Ti2Si5C7 (R3m)

The starting structure is that of SiC (R3m), with 2/7 of the Si replaced by Ti in one ordered arrangement.

Our DFT code relaxed the cell in HSE06, with our DFT code's soft PAW datasets, plane waves to 420 eV, Gaussian smearing of 0.02 eV, and energies, forces and stresses corrected to twice the k-points along each axis by r2SCAN's change. That geometry also served for r2SCAN+SOC (our DFT code). A copy was also relaxed with r2SCAN (our DFT code).

Computing times, on virtual CPUs of a shared AMD EPYC server
Method | k-points | One run
HSE06 (our DFT code) | 5×5×5 | 85 s on 2 CPUs
r2SCAN (our DFT code) | 9×9×9 | 2.2 min on 1 CPU
r2SCAN+SOC (our DFT code) | 9×9×9 | 2.8 min on 2 CPUs
TASK (VASP) | 9×9×9 | not given
B3LYP (our DFT code) | 5×5×5 | 88 s on 2 CPUs
One run is the wall time to compute the 14-atom cell from scratch, at fixed geometry with those k-points, plus any analysis of its bands, orbitals and charges, which differs between methods. Semilocal runs correct the energies, forces and stresses of HSE06 (our DFT code) and B3LYP (our DFT code) for a coarse k-mesh, and a single run's time leaves them out.

The formation energy's elemental references include diamond-cubic C. The HSE06 k-mesh is coarse, which can put its gap about 0.05 eV off.

data_Ti2Si5C7
_symmetry_space_group_name_H-M 'R3m'
_symmetry_Int_Tables_number 160
_cell_length_a 3.136
_cell_length_b 3.136
_cell_length_c 54.411
_cell_angle_alpha 90
_cell_angle_beta 90
_cell_angle_gamma 120
loop_
_atom_site_label
_atom_site_fract_x
_atom_site_fract_y
_atom_site_fract_z
C1 0 0 0.8459
C2 0 0 0.7485
C3 0 0 0.6109
C4 0 0 0.4606
C5 0 0 0.3232
C6 0 0 0.2249
C7 0 0 0.0358
Si1 0 0 0.7136
Si2 0 0 0.4264
Si3 0 0 0.2882
Si4 0 0 0.1901
Si5 0 0 0.001
Ti1 0 0 0.8079
Ti2 0 0 0.573

At 0 K, HSE06 finds no imaginary vibration at the zone centre.

Method | Band gap (eV) | Formation energy (eV/atom) | Volume per atom (Å³) | Harmonic-mean electron mass (m_e)
HSE06 | 1.76 | −0.218 | 11.04 | n/a
r2SCAN | 1.26 | −0.274 | 11.11 | 0.512
r2SCAN+SOC | 1.30 | n/a | n/a | 0.501

In HSE06 the gap is indirect. The tight-binding model GFN1-xTB disagrees on the harmonic-mean electron mass, giving 1.408 m_e. The hybrid B3LYP in our DFT code disagrees on the band gap, giving 2.25 eV.